Crystal record: V7Si (I4/mmm)

The starting structure is a calculated one from the Alexandria database (agm005548092).

How was it computed?
r2SCAN: meta-GGA DFT (our DFT code), gave the structure
HSE06: hybrid DFT (our DFT code), at the r2SCAN geometry
PBEsol: plane-wave DFT (our DFT code), relaxed for itself
MACE-MPA-0: machine-learned potential, relaxed for itself

Computing times, on virtual CPUs of a shared AMD EPYC server
Method | k-points | One run
r2SCAN (our DFT code) | 9×9×9 | 47 s on 1 CPU
r2SCAN (VASP) | 9×9×9 | not given
PBEsol (our DFT code) | 9×9×9 | 31 s on 1 CPU
r2SCAN (our DFT code, second run) | 9×9×9 | 28 s on 1 CPU
HSE06 (our DFT code) | 9×9×9 | 66 s on 12 CPUs
MACE-MPA-0 | n/a | under 1 s on 1 CPU
One run is the wall time to compute the 8-atom cell from scratch, at fixed geometry with those k-points, plus any analysis of its bands, orbitals and charges, which differs between methods.

HSE06 tends to make a metal's bands too wide and its moments too large, so a GGA is often nearer to measurement. The density of states is a broadened average over interpolated bands, and can be 20% or more from the value at the Fermi level itself.

Where are the atoms?
The crystal is tetragonal (I4/mmm). Its primitive cell in POSCAR format:
V7Si
1.0
0 -4.2138 0
-4.2138 0 0
2.1069 -2.1069 -5.9082
Si V
1 7
Direct
0.5 0.5 0
0 0 0
0.2517 0.7483 0.4966
0.7483 0.2517 0.5034
0.6279 0.8721 0.7441
0.3721 0.1279 0.2559
0.1279 0.3721 0.7441
0.8721 0.6279 0.2559

What does the calculation predict?
Formation energy (eV/atom): r2SCAN gives −0.196, PBEsol gives −0.189, MACE-MPA-0 gives −0.191
Volume per atom (Å³): r2SCAN gives 13.11, PBEsol gives 12.83, MACE-MPA-0 gives 13.06
Bulk modulus (GPa): PBEsol gives 199, MACE-MPA-0 gives 185
Density of states at E_F (states/eV per atom): r2SCAN gives 1.28, HSE06 gives 0.89, PBEsol gives 1.35
Shear modulus (GPa): PBEsol gives 56, MACE-MPA-0 gives 50
Debye temperature from elasticity (K): PBEsol gives 429, MACE-MPA-0 gives 409
Highest phonon at Γ (cm⁻¹): PBEsol gives 361, MACE-MPA-0 gives 295

It has no band gap in r2SCAN, and the states at the Fermi level are mainly V d. It has none in HSE06 either.

What is known of its stability?
At 0 K, PBEsol finds no imaginary vibration at the zone centre.